Relaxed structures: AgF2H

Hydrostatic pressure was applied to AgF2H. The atoms and the lattice relaxed at each pressure.

AgF2H (R-3m), relaxed in WC (GPAW):
{"group": "R-3m", "cell": {"a": 3.707, "c": 14.041}, "sites": [["Ag", "3a", 0, 0, 0], ["F", "6c", 0, 0, 0.4185], ["H", "3b", 0, 0, 0.5]]}

AgF2H (R-3m), relaxed in LDA (CP2K):
{"group": "R-3m", "cell": {"a": 3.704, "c": 13.394}, "sites": [["Ag", "3a", 0, 0, 0], ["F", "6c", 0, 0, 0.4149], ["H", "3b", 0, 0, 0.5]]}

AgF2H (R-3m), at 4 GPa, relaxed in PBEsol (VASP):
{"group": "R-3m", "cell": {"a": 3.008, "c": 16.775}, "sites": [["Ag", "3a", 0, 0, 0], ["F", "6c", 0, 0, 0.4323], ["H", "3b", 0, 0, 0.5]]}

AgF2H (R-3m), at 4 GPa, relaxed in WC (GPAW):
{"group": "R-3m", "cell": {"a": 3.018, "c": 16.778}, "sites": [["Ag", "3a", 0, 0, 0], ["F", "6c", 0, 0, 0.4323], ["H", "3b", 0, 0, 0.5]]}

AgF2H (R-3m), at 8 GPa, relaxed in PBEsol (VASP):
{"group": "R-3m", "cell": {"a": 2.891, "c": 16.965}, "sites": [["Ag", "3a", 0, 0, 0], ["F", "6c", 0, 0, 0.4334], ["H", "3b", 0, 0, 0.5]]}

AgF2H (R-3m), at 8 GPa, relaxed in WC (GPAW):
{"group": "R-3m", "cell": {"a": 2.897, "c": 16.98}, "sites": [["Ag", "3a", 0, 0, 0], ["F", "6c", 0, 0, 0.4335], ["H", "3b", 0, 0, 0.5]]}

AgF2H (R-3m), at 8 GPa, relaxed in LDA (CP2K):
{"group": "R-3m", "cell": {"a": 2.844, "c": 16.953}, "sites": [["Ag", "3a", 0, 0, 0], ["F", "6c", 0, 0, 0.4335], ["H", "3b", 0, 0, 0.5]]}
